Relaxed structures: HfTi3N4

One point defect at a time was put into HfTi3N4: N vacancy (next to 2 Hf and 4 Ti); Ti vacancy (site 2 of 2); Ti-on-Hf antisite. The perfect cell has 32 atoms. Its lattice was held, and the atoms relaxed.

A neutral N vacancy (next to 2 Hf and 4 Ti) in HfTi3N4 (I4/mmm), 32-atom cell, relaxed in r2SCAN (VASP):
{"group": "Fmmm", "cell": {"a": 8.657, "b": 8.657, "c": 17.265}, "sites": [["Hf", "8d", 0.25, 0, 0.25], ["Hf", "8h", 0, 0.2489, 0.5], ["N", "4a", 0, 0, 0], ["N", "8e", 0.25, 0.25, 0], ["N", "8f", 0.25, 0.25, 0.25], ["N", "8i", 0, 0, 0.2499], ["N", "16m", 0, 0.2498, 0.3732], ["N", "16n", 0.2498, 0, 0.1239], ["Ti", "8c", 0, 0.25, 0.25], ["Ti", "8g", 0.2432, 0, 0], ["Ti", "8i", 0, 0, 0.1251], ["Ti", "8i", 0, 0, 0.3721], ["Ti", "16j", 0.25, 0.25, 0.1218]]}

A neutral N vacancy (next to 2 Hf and 4 Ti) in HfTi3N4 (I4/mmm), 32-atom cell, relaxed in PBEsol (VASP):
{"group": "Fmmm", "cell": {"a": 8.599, "b": 8.599, "c": 17.134}, "sites": [["Hf", "8d", 0.25, 0, 0.25], ["Hf", "8h", 0, 0.2494, 0.5], ["N", "4a", 0, 0, 0], ["N", "8e", 0.25, 0.25, 0], ["N", "8f", 0.25, 0.25, 0.25], ["N", "8i", 0, 0, 0.2497], ["N", "16m", 0, 0.2492, 0.373], ["N", "16n", 0.2495, 0, 0.3768], ["Ti", "8c", 0, 0.25, 0.25], ["Ti", "8g", 0.2408, 0, 0], ["Ti", "8i", 0, 0, 0.1253], ["Ti", "8i", 0, 0, 0.3709], ["Ti", "16j", 0.25, 0.25, 0.1222]]}

A neutral Ti vacancy (site 2 of 2) in HfTi3N4 (I4/mmm), 32-atom cell, relaxed in r2SCAN (VASP):
{"group": "I4/mmm", "cell": {"a": 6.121, "c": 17.265}, "sites": [["Hf", "4c", 0, 0.5, 0], ["Hf", "4e", 0, 0, 0.2538], ["N", "4e", 0, 0, 0.1271], ["N", "4e", 0, 0, 0.3782], ["N", "8f", 0.25, 0.25, 0.25], ["N", "8g", 0, 0.5, 0.1261], ["N", "8h", 0.2408, 0.2408, 0.5], ["Ti", "2b", 0, 0, 0.5], ["Ti", "4d", 0, 0.5, 0.25], ["Ti", "16m", 0.2428, 0.2428, 0.1215]]}

A neutral Ti vacancy (site 2 of 2) in HfTi3N4 (I4/mmm), 32-atom cell, relaxed in PBEsol (VASP):
{"group": "I4/mmm", "cell": {"a": 6.081, "c": 17.134}, "sites": [["Hf", "4c", 0, 0.5, 0], ["Hf", "4e", 0, 0, 0.2534], ["N", "4e", 0, 0, 0.1259], ["N", "4e", 0, 0, 0.3786], ["N", "8f", 0.25, 0.25, 0.25], ["N", "8g", 0, 0.5, 0.1266], ["N", "8h", 0.2417, 0.2417, 0.5], ["Ti", "2b", 0, 0, 0.5], ["Ti", "4d", 0, 0.5, 0.25], ["Ti", "16m", 0.2433, 0.2433, 0.1218]]}

A neutral Ti-on-Hf antisite in HfTi3N4 (I4/mmm), 32-atom cell, relaxed in r2SCAN (VASP):
{"group": "I4/mmm", "cell": {"a": 6.121, "c": 17.265}, "sites": [["Hf", "2b", 0, 0, 0.5], ["Hf", "4d", 0, 0.5, 0.25], ["N", "4e", 0, 0, 0.1243], ["N", "4e", 0, 0, 0.3738], ["N", "8f", 0.25, 0.25, 0.25], ["N", "8g", 0, 0.5, 0.1234], ["N", "8h", 0.2473, 0.2473, 0], ["Ti", "2a", 0, 0, 0], ["Ti", "4c", 0, 0.5, 0], ["Ti", "4e", 0, 0, 0.2502], ["Ti", "16m", 0.2452, 0.2452, 0.1232]]}

A neutral Ti-on-Hf antisite in HfTi3N4 (I4/mmm), 32-atom cell, relaxed in PBEsol (VASP):
{"group": "I4/mmm", "cell": {"a": 6.081, "c": 17.134}, "sites": [["Hf", "2b", 0, 0, 0.5], ["Hf", "4d", 0, 0.5, 0.25], ["N", "4e", 0, 0, 0.1243], ["N", "4e", 0, 0, 0.3733], ["N", "8f", 0.25, 0.25, 0.25], ["N", "8g", 0, 0.5, 0.1229], ["N", "8h", 0.2464, 0.2464, 0], ["Ti", "2a", 0, 0, 0], ["Ti", "4c", 0, 0.5, 0], ["Ti", "4e", 0, 0, 0.2501], ["Ti", "16m", 0.2456, 0.2456, 0.1234]]}
